Relaxed structures: LiCaGa

Biaxial strain was applied to LiCaGa in the (0001) plane. Positive strain is tensile. The atoms and the rest of the lattice relaxed, so that the only stress is the imposed one.

LiCaGa (P-6m2), -0.8% biaxial strain in the (0001) plane, relaxed in r2SCAN:
{"group": "P-6m2", "cell": {"a": 4.771, "c": 10.495}, "sites": [["Ca", "1f", "2/3", "1/3", 0.5], ["Ca", "2i", "2/3", "1/3", 0.1677], ["Ga", "1a", 0, 0, 0], ["Ga", "2h", "1/3", "2/3", 0.3678], ["Li", "1c", "1/3", "2/3", 0], ["Li", "2g", 0, 0, 0.3392]]}

LiCaGa (P-6m2), -0.8% biaxial strain in the (0001) plane, relaxed in PBEsol:
{"group": "P-6m2", "cell": {"a": 4.736, "c": 10.293}, "sites": [["Ca", "1f", "2/3", "1/3", 0.5], ["Ca", "2i", "2/3", "1/3", 0.1682], ["Ga", "1a", 0, 0, 0], ["Ga", "2h", "1/3", "2/3", 0.3626], ["Li", "1c", "1/3", "2/3", 0], ["Li", "2g", 0, 0, 0.3388]]}

LiCaGa (P-6m2), -1.6% biaxial strain in the (0001) plane, relaxed in r2SCAN:
{"group": "P-6m2", "cell": {"a": 4.733, "c": 10.551}, "sites": [["Ca", "1f", "2/3", "1/3", 0.5], ["Ca", "2i", "2/3", "1/3", 0.1683], ["Ga", "1a", 0, 0, 0], ["Ga", "2h", "1/3", "2/3", 0.3677], ["Li", "1c", "1/3", "2/3", 0], ["Li", "2g", 0, 0, 0.3395]]}

LiCaGa (P-6m2), -1.6% biaxial strain in the (0001) plane, relaxed in PBEsol:
{"group": "P-6m2", "cell": {"a": 4.698, "c": 10.355}, "sites": [["Ca", "1f", "2/3", "1/3", 0.5], ["Ca", "2i", "2/3", "1/3", 0.1686], ["Ga", "1a", 0, 0, 0], ["Ga", "2h", "1/3", "2/3", 0.3628], ["Li", "1c", "1/3", "2/3", 0], ["Li", "2g", 0, 0, 0.3391]]}

LiCaGa (P-6m2), -2.4% biaxial strain in the (0001) plane, relaxed in r2SCAN:
{"group": "P-6m2", "cell": {"a": 4.694, "c": 10.638}, "sites": [["Ca", "1f", "2/3", "1/3", 0.5], ["Ca", "2i", "2/3", "1/3", 0.1691], ["Ga", "1a", 0, 0, 0], ["Ga", "2h", "1/3", "2/3", 0.3678], ["Li", "1c", "1/3", "2/3", 0], ["Li", "2g", 0, 0, 0.3394]]}

LiCaGa (P-6m2), -2.4% biaxial strain in the (0001) plane, relaxed in PBEsol:
{"group": "P-6m2", "cell": {"a": 4.66, "c": 10.437}, "sites": [["Ca", "1f", "2/3", "1/3", 0.5], ["Ca", "2i", "2/3", "1/3", 0.1691], ["Ga", "1a", 0, 0, 0], ["Ga", "2h", "1/3", "2/3", 0.3626], ["Li", "1c", "1/3", "2/3", 0], ["Li", "2g", 0, 0, 0.3387]]}

LiCaGa (P-6m2), -2.4% biaxial strain in the (0001) plane, other dimensions held, relaxed in r2SCAN:
{"group": "P-6m2", "cell": {"a": 4.694, "c": 10.455}, "sites": [["Ca", "1f", "2/3", "1/3", 0.5], ["Ca", "2i", "2/3", "1/3", 0.1685], ["Ga", "1a", 0, 0, 0], ["Ga", "2h", "1/3", "2/3", 0.3654], ["Li", "1c", "1/3", "2/3", 0], ["Li", "2g", 0, 0, 0.3388]]}

LiCaGa (P-6m2), -2.4% biaxial strain in the (0001) plane, other dimensions held, relaxed in PBEsol:
{"group": "P-6m2", "cell": {"a": 4.66, "c": 10.239}, "sites": [["Ca", "1f", "2/3", "1/3", 0.5], ["Ca", "2i", "2/3", "1/3", 0.1688], ["Ga", "1a", 0, 0, 0], ["Ga", "2h", "1/3", "2/3", 0.3602], ["Li", "1c", "1/3", "2/3", 0], ["Li", "2g", 0, 0, 0.3381]]}
